Tetragonal CaMgMo2Se8 from first principles

CaMgMo2Se8 was derived from CaMgW2O8 (I-4; itself made from CaWO4 by substitution) by replacing O by Se, then replacing W by Mo.

How was it computed?
PBEsol: plane-wave DFT (GPAW), gave the structure

Computing times, on virtual CPUs of a shared server
Method | k-points | One run
PBEsol (GPAW) | 8×8×8 | 6.4 min on 8 CPUs
One run is the wall time to compute the 12-atom cell from scratch, at fixed geometry with those k-points, plus any analysis of its bands, orbitals and charges, which differs between methods.

A machine-learned potential finds that this structure, once disturbed, distorts and gains at least 40 meV per atom.

What does the calculation predict?
Property | PBEsol
Formation energy (eV/atom) | −0.482
Volume per atom (Å³) | 25.27

It has no band gap in PBEsol. Local-orbital PBE in the program CP2K has no result, as it relaxes the parent to another structure. The machine-learned potential PET-OMat-S has no result, as it relaxes the parent to another structure.

Where are the atoms?
{"space_group": "I-4 (No. 82)", "abc_angstrom": [6.181, 6.181, 15.873], "angles": [90, 90, 90], "sites": [["Se", "8g", 0.266, 0.1434, 0.0858], ["Se", "8g", 0.1489, 0.2095, 0.3243], ["Mg", "2d", 0.5, 0, 0.25], ["Ca", "2b", 0, 0, 0.5], ["Mo", "2c", 0, 0.5, 0.25], ["Mo", "2a", 0, 0, 0]]}

Ca has 8 Se at 2.97 to 3.21 Å; Mg has 8 Se at 2.79 to 3.11 Å; Mo has 4 Se at 2.31 to 2.34 Å.